Relaxed structures: Ge4SSeTe2

Biaxial strain was applied to Ge4SSeTe2 in the (001) plane. Positive strain is tensile. Indices refer to the conventional cell of the ordered crystal (Pm). The atoms and the rest of the lattice relaxed, so that the only stress is the imposed one.

Ge4SSeTe2 (Pm), relaxed in LDA (SIESTA):
{"group": "Pm", "cell": {"a": 4.313, "b": 4.006, "c": 11.202, "beta": 90.74}, "sites": [["Ge", "1a", 0.6544, 0, 0.6184], ["Ge", "1a", 0.8633, 0, 0.1213], ["Ge", "1b", 0.0637, 0.5, 0.8575], ["Ge", "1b", 0.4336, 0.5, 0.3758], ["S", "1b", 0.0117, 0.5, 0.6441], ["Se", "1b", 0.4719, 0.5, 0.1475], ["Te", "1a", 0.5084, 0, 0.8652], ["Te", "1a", 0.993, 0, 0.3701]]}

Ge4SSeTe2 (Pm), -1% biaxial strain in the (001) plane, relaxed in rev-vdW-DF2 (VASP):
{"group": "Pm", "cell": {"a": 4.415, "b": 3.972, "c": 11.448, "beta": 90.75}, "sites": [["Ge", "1a", 0.6558, 0, 0.6222], ["Ge", "1a", 0.8612, 0, 0.1252], ["Ge", "1b", 0.0679, 0.5, 0.8562], ["Ge", "1b", 0.4306, 0.5, 0.37], ["S", "1b", 0.0074, 0.5, 0.6474], ["Se", "1b", 0.4756, 0.5, 0.1478], ["Te", "1a", 0.5072, 0, 0.8633], ["Te", "1a", 0.9943, 0, 0.368]]}

Ge4SSeTe2 (Pm), -1% biaxial strain in the (001) plane, relaxed in LDA (SIESTA):
{"group": "Pm", "cell": {"a": 4.272, "b": 3.965, "c": 11.302, "beta": 91.4}, "sites": [["Ge", "1a", 0.6642, 0, 0.6186], ["Ge", "1a", 0.847, 0, 0.1227], ["Ge", "1b", 0.077, 0.5, 0.8561], ["Ge", "1b", 0.4262, 0.5, 0.3734], ["S", "1b", 0.0288, 0.5, 0.6441], ["Se", "1b", 0.4491, 0.5, 0.1466], ["Te", "1a", 0.5291, 0, 0.8662], ["Te", "1a", 0.9786, 0, 0.3722]]}

Ge4SSeTe2 (Pm), -2% biaxial strain in the (001) plane, relaxed in rev-vdW-DF2 (VASP):
{"group": "Pm", "cell": {"a": 4.37, "b": 3.932, "c": 11.507, "beta": 90.92}, "sites": [["Ge", "1a", 0.6587, 0, 0.6226], ["Ge", "1a", 0.8565, 0, 0.126], ["Ge", "1b", 0.0714, 0.5, 0.8551], ["Ge", "1b", 0.4289, 0.5, 0.3685], ["S", "1b", 0.0167, 0.5, 0.6471], ["Se", "1b", 0.4647, 0.5, 0.1472], ["Te", "1a", 0.5171, 0, 0.8644], ["Te", "1a", 0.9861, 0, 0.3692]]}

Ge4SSeTe2 (Pm), -3% biaxial strain in the (001) plane, other dimensions held, relaxed in rev-vdW-DF2 (VASP):
{"group": "Pm", "cell": {"a": 4.326, "b": 3.892, "c": 11.387, "beta": 90.65}, "sites": [["Ge", "1a", 0.658, 0, 0.6197], ["Ge", "1a", 0.8593, 0, 0.1221], ["Ge", "1b", 0.0651, 0.5, 0.8569], ["Ge", "1b", 0.433, 0.5, 0.3718], ["S", "1b", 0.0195, 0.5, 0.6467], ["Se", "1b", 0.4642, 0.5, 0.148], ["Te", "1a", 0.5148, 0, 0.8657], ["Te", "1a", 0.9861, 0, 0.3692]]}

Ge4SSeTe2 (Pm), -3% biaxial strain in the (001) plane, other dimensions held, relaxed in LDA (SIESTA):
{"group": "Pm", "cell": {"a": 4.185, "b": 3.885, "c": 11.2, "beta": 90.72}, "sites": [["Ge", "1a", 0.649, 0, 0.616], ["Ge", "1a", 0.8682, 0, 0.1181], ["Ge", "1b", 0.0571, 0.5, 0.8578], ["Ge", "1b", 0.4405, 0.5, 0.3777], ["S", "1b", 0.0242, 0.5, 0.644], ["Se", "1b", 0.4597, 0.5, 0.1484], ["Te", "1a", 0.5178, 0, 0.8673], ["Te", "1a", 0.9835, 0, 0.3707]]}
